Computed properties of In2Al3AsSb4 (Cm)

In2Al3AsSb4 was built from Ga2Al3AsSb4 (Cm; itself made from AlSb by substitution) by replacing Ga by In.

Method
Structure relaxed by r2SCAN in the program VASP. Also run on that structure: the hybrid HSE06 (VASP). Relaxed separately: PBEsol (VASP) and the machine-learned potential PET-OMat-S+D3(BJ).

Computing times, on virtual CPUs of a shared Intel Xeon server
Method | k-points | One run
r2SCAN (VASP) | 6×4×6 | not given
r2SCAN (GPAW) | 6×4×6 | 15 min on 8 CPUs
PBEsol (VASP) | 6×4×6 | not given
rSCAN (VASP) | 6×4×6 | not given
TASK (GPAW) | 6×4×6 | 13 min on 8 CPUs
TPSSh (VASP) | 3×3×3 | not given
HSE06 (VASP) | 3×3×3 | not given
PET-OMat-S+D3(BJ) | n/a | under 1 s on 1 CPU
One run is the wall time to compute the 10-atom cell from scratch, at fixed geometry with those k-points, plus any analysis of its bands, orbitals and charges, which differs between methods.

Spin-orbit coupling is left out of the properties listed below, though the crystal holds Sb.

Properties
Property | r2SCAN | HSE06 | PBEsol | PET-OMat-S+D3(BJ)
Band gap (eV) | 0.92 | 1.21 | 0.49 | n/a
Formation energy (eV/atom) | −0.294 | n/a | −0.132 | −0.088
Volume per atom (Å³) | 30.19 | n/a | 29.90 | 29.91
Bulk modulus (GPa) | n/a | n/a | n/a | 51
Harmonic-mean electron mass (m_e) | 0.079 | n/a | 0.048 | n/a
Harmonic-mean hole mass (m_e) | 0.16 | n/a | 0.11 | n/a

In r2SCAN the gap is direct; the valence edge is mainly Sb p.

Stability
At 0 K, PET-OMat-S+D3(BJ) finds no imaginary vibration in a supercell of 80 atoms.

Structure
Monoclinic, Cm (No. 8), with a = 22.825 Å, b = 4.414 Å, c = 6.227 Å, β = 105.7°
Al 2a (0.9927, 0, 0.997), 2a (0.8066, 0, 0.814), 2a (0.2002, 0, 0.207)
In 2a (0.3978, 0, 0.372), 2a (0.6030, 0, 0.610)
As 2a (0.8998, 0, 0.129)
Sb 2a (0.4969, 0, 0.759), 2a (0.2978, 0, 0.561), 2a (0.7085, 0, 0.973), 2a (0.0966, 0, 0.328)